Relaxed structures: Li2InSi

In Li2InSi at 2 GPa, every Si atom was replaced by V, Ga, As or Sn. Each began in the structure of Li2InSi, and the atoms and the lattice relaxed at 2 GPa within its symmetry.

Li2InV (P63/mmc), at 2 GPa, spin-polarized, relaxed in PBEsol:
{"group": "P6_3/mmc", "cell": {"a": 4.619, "c": 7.818}, "sites": [["In", "2c", "1/3", "2/3", 0.25], ["Li", "4f", "1/3", "2/3", 0.5846], ["V", "2b", 0, 0, 0.25]]}

Li2InGa (P63/mmc), at 2 GPa, relaxed in PBEsol:
{"group": "P6_3/mmc", "cell": {"a": 4.471, "c": 8.564}, "sites": [["Ga", "2b", 0, 0, 0.25], ["In", "2c", "1/3", "2/3", 0.25], ["Li", "4f", "1/3", "2/3", 0.5838]]}

Li2InAs (P63/mmc), at 2 GPa, relaxed in PBEsol:
{"group": "P6_3/mmc", "cell": {"a": 4.661, "c": 8.671}, "sites": [["As", "2b", 0, 0, 0.25], ["In", "2c", "1/3", "2/3", 0.25], ["Li", "4f", "1/3", "2/3", 0.5869]]}

Li2InSn (P63/mmc), at 2 GPa, relaxed in PBEsol:
{"group": "P6_3/mmc", "cell": {"a": 4.862, "c": 8.443}, "sites": [["In", "2c", "1/3", "2/3", 0.25], ["Li", "4f", "1/3", "2/3", 0.581], ["Sn", "2b", 0, 0, 0.25]]}
